Computed properties of Ti6VMoC4 (R3m)

This crystal was modelled from Ti6NbMoC4 (R3m; itself made from Ti2C by substitution) by replacing Nb by V.

Method
PBEsol: plane-wave DFT, gave the structure
HSE06: hybrid DFT, relaxed for itself

Computing times, on virtual CPUs of a shared Intel Xeon server
Method | k-points | One run
PBEsol | 6×6×6 | 73 s on 1 CPU
r2SCAN | 6×6×6 | 2.5 min on 1 CPU
HSE06 | 6×6×6 | 96 s on 6 CPUs
HSE03+SOC | 6×6×6 | 8.6 min on 16 CPUs
One run is the wall time to compute the 12-atom cell from scratch, at fixed geometry with those k-points, plus any analysis of its bands, orbitals and charges, which differs between methods.

The formation energy's elemental references include diamond-cubic C. The resistivity is only the part that phonons cause in a perfect, ordered crystal, by the Boltzmann equation with harmonic phonons and no thermal expansion. In tests, half of 74 compounds measured 1.1 to 2 times r2SCAN's value, or 1.2 to 2.1 times PBEsol's, in part from their defects. A quarter measured more, carbides often several times as much, and a few about a third less than was computed. With a mean free path under about 3 nm a real metal's resistivity begins to saturate. That is left out, and may be why PBEsol puts titanium's and vanadium's about 25% high. Vanadium's is 60% high in r2SCAN, which makes its coupling too strong. The mean over directions is the inverse of the mean conductivity, and is near a polycrystal's value. HSE06 tends to make a metal's bands too wide and its moments too large, so a GGA is often nearer to measurement.

Structure
data_Ti6VMoC4
_symmetry_space_group_name_H-M 'R3m'
_symmetry_Int_Tables_number 160
_cell_length_a 5.958
_cell_length_b 5.958
_cell_length_c 14.568
_cell_angle_alpha 90
_cell_angle_beta 90
_cell_angle_gamma 120
loop_
_atom_site_label
_atom_site_fract_x
_atom_site_fract_y
_atom_site_fract_z
C1 0.3293 0.1647 0.2932
C2 0 0 0.1245
Ti1 0.3309 0.1654 0.0436
Ti2 0.1646 0.3292 0.2069
V1 0 0 0.3623
Mo1 0 0 0.8821

Properties
Formation energy (eV/atom): PBEsol gives −0.613, HSE06 gives −0.665
Volume per atom (Å³): PBEsol gives 12.44, HSE06 gives 12.49
Resistivity from phonons at 300 K (mean over directions), in μΩ cm: PBEsol gives 61.4
Bulk modulus (GPa): PBEsol gives 169

It has no band gap in PBEsol, and the states at the Fermi level are mainly Ti d. It has none in HSE06 or HSE03+SOC either.

Stability
At 0 K, PBEsol finds no imaginary vibration in a supercell of 96 atoms.